Relaxed structures: LiNa2F4

The amount of In in LiNa2F4 was varied, by putting it in place of one Na atom in cells of 28 and 14 atoms. In each cell the atoms and the lattice relaxed.

LiNa2F4 (Fd-3m), relaxed in PBEsol (VASP):
{"group": "Fd-3m", "origin": 2, "cell": {"a": 8.976}, "sites": [["F", "32e", 0.0025, 0.0025, 0.7475], ["Li", "8b", 0.125, 0.125, 0.625], ["Na", "16c", 0, 0, 0]]}

LiNa2F4 (Fd-3m), relaxed in LDA (GPAW):
{"group": "Fd-3m", "origin": 2, "cell": {"a": 8.774}, "sites": [["F", "32e", 0.0018, 0.0018, 0.7482], ["Li", "8b", 0.125, 0.125, 0.625], ["Na", "16c", 0, 0, 0]]}

LiNa2F4 (Fd-3m), relaxed in AM05 (SIESTA):
{"group": "Fd-3m", "origin": 2, "cell": {"a": 9.149}, "sites": [["F", "32e", 0.0015, 0.0015, 0.7485], ["Li", "8b", 0.125, 0.125, 0.625], ["Na", "16c", 0, 0, 0]]}

In substituting for Na in LiNa2F4 (Fd-3m), 12.5% In, relaxed in r2SCAN (VASP):
{"group": "P2/m", "cell": {"a": 6.423, "b": 6.111, "c": 8.937, "beta": 92.24}, "sites": [["F", "2m", 0.0071, 0, 0.2524], ["F", "2m", 0.4979, 0, 0.2668], ["F", "2n", 0.0088, 0.5, 0.255], ["F", "2n", 0.4959, 0.5, 0.2528], ["F", "4o", 0.2521, 0.2444, 0.0081], ["F", "4o", 0.2677, 0.2401, 0.5021], ["In", "1g", 0.5, 0, 0.5], ["Li", "2m", 0.2445, 0, 0.1337], ["Li", "2n", 0.2575, 0.5, 0.3714], ["Na", "1b", 0, 0.5, 0], ["Na", "1c", 0, 0, 0.5], ["Na", "1e", 0.5, 0.5, 0], ["Na", "4o", 0.2449, 0.2518, 0.7603]]}

In substituting for Na in LiNa2F4 (Fd-3m), 12.5% In, relaxed in PBEsol (VASP):
{"group": "P2/m", "cell": {"a": 6.475, "b": 6.193, "c": 9.01, "beta": 92.29}, "sites": [["F", "2m", 0.0074, 0, 0.2518], ["F", "2m", 0.4987, 0, 0.2685], ["F", "2n", 0.0108, 0.5, 0.2553], ["F", "2n", 0.499, 0.5, 0.2521], ["F", "4o", 0.252, 0.2437, 0.0077], ["F", "4o", 0.2698, 0.2381, 0.5002], ["In", "1g", 0.5, 0, 0.5], ["Li", "2m", 0.2438, 0, 0.1328], ["Li", "2n", 0.262, 0.5, 0.3679], ["Na", "1b", 0, 0.5, 0], ["Na", "1c", 0, 0, 0.5], ["Na", "1e", 0.5, 0.5, 0], ["Na", "4o", 0.2435, 0.2519, 0.7583]]}

In substituting for Na in LiNa2F4 (Fd-3m), 12.5% In, relaxed in AM05 (SIESTA):
{"group": "P2/m", "cell": {"a": 6.563, "b": 6.341, "c": 9.152, "beta": 92.06}, "sites": [["F", "2m", 0.0043, 0, 0.2524], ["F", "2m", 0.499, 0, 0.7301], ["F", "2n", 0.0084, 0.5, 0.255], ["F", "2n", 0.4975, 0.5, 0.749], ["F", "4o", 0.2515, 0.2456, 0.0065], ["F", "4o", 0.2705, 0.2342, 0.5003], ["In", "1g", 0.5, 0, 0.5], ["Li", "2m", 0.2419, 0, 0.1315], ["Li", "2n", 0.2627, 0.5, 0.3666], ["Na", "1b", 0, 0.5, 0], ["Na", "1c", 0, 0, 0.5], ["Na", "1e", 0.5, 0.5, 0], ["Na", "4o", 0.2435, 0.2515, 0.7574]]}

In substituting for Na in LiNa2F4 (Fd-3m), 25% In, relaxed in r2SCAN (VASP):
{"group": "R-3m", "cell": {"a": 6.155, "c": 16.049}, "sites": [["F", "6c", 0, 0, 0.2487], ["F", "18h", 0.0135, 0.5067, 0.7424], ["In", "3a", 0, 0, 0], ["Li", "6c", 0, 0, 0.3636], ["Na", "9d", 0, 0.5, 0.5]]}

In substituting for Na in LiNa2F4 (Fd-3m), 25% In, relaxed in PBEsol (VASP):
{"group": "R-3m", "cell": {"a": 6.213, "c": 16.219}, "sites": [["F", "6c", 0, 0, 0.2471], ["F", "18h", 0.0148, 0.5074, 0.7412], ["In", "3a", 0, 0, 0], ["Li", "6c", 0, 0, 0.3603], ["Na", "9d", 0, 0.5, 0.5]]}

In substituting for Na in LiNa2F4 (Fd-3m), 25% In, relaxed in LDA (GPAW):
{"group": "R-3m", "cell": {"a": 6.069, "c": 15.924}, "sites": [["F", "6c", 0, 0, 0.2472], ["F", "18h", 0.0133, 0.5067, 0.7421], ["In", "3a", 0, 0, 0], ["Li", "6c", 0, 0, 0.362], ["Na", "9d", 0, 0.5, 0.5]]}

In substituting for Na in LiNa2F4 (Fd-3m), 25% In, relaxed in AM05 (SIESTA):
{"group": "R-3m", "cell": {"a": 6.332, "c": 16.431}, "sites": [["F", "6c", 0, 0, 0.2451], ["F", "18h", 0.0186, 0.5093, 0.7411], ["In", "3a", 0, 0, 0], ["Li", "6c", 0, 0, 0.3586], ["Na", "9d", 0, 0.5, 0.5]]}
